Relaxed structures: Zn3SSeTe

In Zn3SSeTe, a fraction x of the Zn atoms was replaced by Mg. Every composition used one cell of 12 atoms with 6 of these sites, and the atoms and the lattice relaxed.

MgZn2SSeTe (P1), relaxed in PBEsol (our DFT code):
12
Lattice="-5.7503 -4.0921 -0.0099 5.7393 -4.0767 0.0084 2.8816 2.0472 6.1961" pbc="T T T"
Te -1.49 -2.07 0.001
Se 1.362 -4.165 2.067
Zn 2.852 -6.111 2.233
Se 1.424 0.082 2.193
Mg 2.819 -2.059 2.31
Zn -0.149 -4.103 3.987
S -1.354 -2.033 3.975
Zn 5.606 -4.058 4.077
S 4.358 -2.038 4.203
Te 1.37 -4.05 6.111
Zn 3.02 -2.05 6.121
Mg -2.585 -2.03 6.08

Mg3Zn3S2Se2Te2 (P1), relaxed in PBEsol (our DFT code):
12
Lattice="-5.7959 -4.1033 -0.0059 5.7961 -4.1035 0.0047 2.9003 2.0525 6.2786" pbc="T T T"
Te -1.582 -2.058 0.004
Se 1.438 -4.176 2.202
Se 1.416 0.073 2.199
Zn 2.882 -6.161 2.289
Mg 2.856 -2.047 2.322
S -1.384 -2.054 4.048
Zn -0.142 -4.105 4.054
Zn 5.662 -4.1 4.094
S 4.446 -2.049 4.154
Te 1.333 -4.095 6.2
Mg 3.141 -2.057 6.215
Mg -2.661 -2.044 6.159

Mg3Zn3S2Se2Te2 (P1), relaxed in LDA (CP2K):
12
Lattice="-5.7613 -4.0816 -0.0076 5.7606 -4.0806 0.0056 2.8844 2.0424 6.245" pbc="T T T"
Te -1.587 -2.055 0.002
Se 1.436 -4.155 2.194
Se 1.409 0.083 2.196
Zn 2.87 -6.123 2.285
Mg 2.84 -2.028 2.31
Zn -0.147 -4.078 4.02
S -1.368 -2.043 4.018
Zn 5.617 -4.079 4.066
S 4.439 -2.034 4.132
Mg -2.654 -2.049 6.137
Te 1.328 -4.074 6.153
Mg 3.122 -2.042 6.185
